Computed properties of YGeTaO6 (P312)

YGeTaO6 was built from YTiTaO6 (P-31c) by replacing Ti by Ge, then rearranging the Ge and Ta atoms into a pattern of space group P312.

How was it computed?
The geometry is from r2SCAN (VASP, 520 eV cutoff) under symmetry constraints. Single-point runs followed with the hybrid HSE06 (VASP). Values from PBEsol (VASP) and the machine-learned potential SevenNet-l3i5 follow a separate relaxation.

Computing times, on virtual CPUs of a shared Intel Xeon server
Method | k-points | One run
r2SCAN (VASP) | 6×6×6 | 2.5 min on 1 CPU
PBEsol (VASP) | 6×6×6 | 64 s on 1 CPU
mBJ (VASP) | 6×6×6 | 2.8 min on 1 CPU
DD-r2SCANH (VASP) | 4×4×3 | 3.4 min on 12 CPUs
HSE06 (VASP) | 3×3×3 | 6.4 min on 6 CPUs
HSE06+BSE (VASP) | 5×5×5 | 9.5 min on 16 CPUs
SevenNet-l3i5 | n/a | under 1 s on 1 CPU
One run is the wall time to compute the 9-atom cell from scratch, at fixed geometry with those k-points, plus any analysis of its bands, orbitals and charges, which differs between methods. One run of DD-r2SCANH (VASP) leaves out the run for its permittivity. Semilocal runs correct the energies, forces and stresses of HSE06 (VASP) for a coarse k-mesh, and a single run's time leaves them out. The time of a method with +BSE in its name includes its semilocal bands and screening, but not the run whose gap it borrows.

Optical values are for the mean permittivity over polarisations, from direct transitions, broadened by 0.1 eV or more, and lack excitons, local fields and phonons. They have a k-mesh of their own (10×10×10), which can leave them a few per cent off. For HSE06 they come from the transitions of r2SCAN, all moved by the difference between the direct gaps, which can jump by a few tenths of an eV where that gap changes its k-point or its bands. The onset of absorption is not the band gap. In tests on known crystals, it was typically 23% too low in PBEsol and 8% too low in r2SCAN, but 9% too high with the hybrid HSE06. In tests on transparent crystals, the index at 589 nm was typically 11% too high in PBEsol and 6% too high in r2SCAN, and 3 or 4% off with the hybrid HSE06. The HSE06 k-mesh is coarse, which can put its gap about 0.05 eV off.

Where are the atoms?
The crystal is trigonal (P312). Its primitive cell in POSCAR format:
YGeTaO6
1.0
2.552 -4.4201 0
2.552 4.4201 0
0 0 4.8627
O Ge Ta Y
6 1 1 1
Direct
0.0248 0.3761 0.2812
0.0248 0.6487 0.7188
0.6422 0.6487 0.2812
0.3696 0.3761 0.7188
0.3696 0.9935 0.2812
0.6422 0.9935 0.7188
0.3455 0.6728 0.5
0.6789 0.3394 0.5
0.0122 0.0061 0

Y has 6 O at 2.31 Å; Ta has 6 O at 1.99 Å; Ge has 6 O at 1.90 Å.

What does the calculation predict?
Property | r2SCAN | HSE06 | PBEsol | SevenNet-l3i5
Band gap (eV) | 3.94 | 5.05 | 3.34 | n/a
Formation energy (eV/atom) | −2.959 | n/a | −2.780 | −2.667
Volume per atom (Å³) | 12.19 | n/a | 12.11 | 12.53
Onset of strong absorption (10 per μm), in eV | 4.69 | 5.74 | 4.13 | n/a
Reflectance at 589 nm (%) | 12.6 | 11.0 | 14.9 | n/a
Refractive index at 589 nm | 2.10 | 1.99 | 2.26 | n/a

In r2SCAN the gap is indirect; the valence edge is mainly O p; the conduction edge is mainly Ta d. Excitons were added by the Bethe-Salpeter equation (HSE06+BSE, in VASP), on PBEsol bands moved rigidly to the gap of HSE06. In tests, such excitons' binding energies lay up to 35% above those of published calculations. The ions are held still. In a polar crystal their screening weakens the real binding, at times severalfold if it is well under 1 eV. The equation's k-mesh and limited bands can put its refractive index 5% off, or 10% near the absorption edge. HSE06's gap is often 1 to 3 eV too narrow in a wide-gap crystal, and about 1 eV in a thin film, which puts the excitons too low by as much, and an index up to 15% too high. In HSE06+BSE, the lowest direct exciton's binding energy is 0.60 eV, the lowest bright exciton's energy is 4.67 eV and the mean refractive index at 589 nm is 2.16. The binding energy counts from the smallest direct gap, and that exciton is dark or weak.

What is known of its stability?
At 0 K, PBEsol finds no imaginary vibration at the zone centre.